FeWSe4 (P2/c)

FeWSe4 was derived from MgWO4 (P2/c) by replacing O by Se, then replacing Mg by Fe.

The geometry is from PBEsol (VASP, 500 eV cutoff) under symmetry constraints. Single-point runs followed with r2SCAN (VASP). Values from the machine-learned potential PET-OMat-S follow a separate relaxation.

Computing times, on virtual CPUs of a shared Intel Xeon server
Method | k-points | One run
PBEsol (VASP) | 6×5×5 | not given
r2SCAN (VASP) | 6×5×5 | not given
HSE06 (VASP) | 3×3×3 | not given
PET-OMat-S | n/a | under 1 s on 1 CPU
PBEsol+DMFT (w2dynamics) | 6×6×6 | 22 min on 8 CPUs
One run is the wall time to compute the 12-atom cell from scratch, at fixed geometry with those k-points, plus any analysis of its bands, orbitals and charges, which differs between methods. DMFT's k-points and times are for primitive cells, which can have fewer atoms, and one run covers its bands and all the iterations of its loop.

The properties listed below are for a state with no moment on Fe. The density of states is a broadened average over interpolated bands, and can be 20% or more from the value at the Fermi level itself.

data_FeWSe4
_symmetry_space_group_name_H-M 'P2/c'
_symmetry_Int_Tables_number 13
_cell_length_a 5.267
_cell_length_b 6.866
_cell_length_c 5.959
_cell_angle_alpha 90
_cell_angle_beta 91.02
_cell_angle_gamma 90
loop_
_atom_site_label
_atom_site_fract_x
_atom_site_fract_y
_atom_site_fract_z
Se1 0.266 0.1052 0.0669
Se2 0.2062 0.6244 0.0729
Fe1 0 0.1213 0.75
W1 0.5 0.392 0.25

Method | Formation energy (eV/atom) | Volume per atom (Å³) | Bulk modulus (GPa) | Density of states within 0.4 eV of E_F (states/eV per atom)
PBEsol | −0.280 | 17.95 | n/a | 0.58
PET-OMat-S | −0.192 | 18.73 | 92 | n/a
r2SCAN | n/a | n/a | n/a | 0.51

It has no band gap in PBEsol, and the states at the Fermi level are mainly Fe d, Se p and W d. Dynamical mean-field theory (PBEsol+DMFT in w2dynamics; U = 6.6 eV and J = 0.82 eV on Fe d; a static U of 3 eV on Se p) describes the paramagnet at 600 K. Such results depend on U and J, and some true Mott insulators stay metals. The paramagnet is a Fermi liquid. It has a mass enhancement of 1.3 and no large unscreened d moment.

At 0 K, PET-OMat-S finds no imaginary vibration in a supercell of 24 atoms.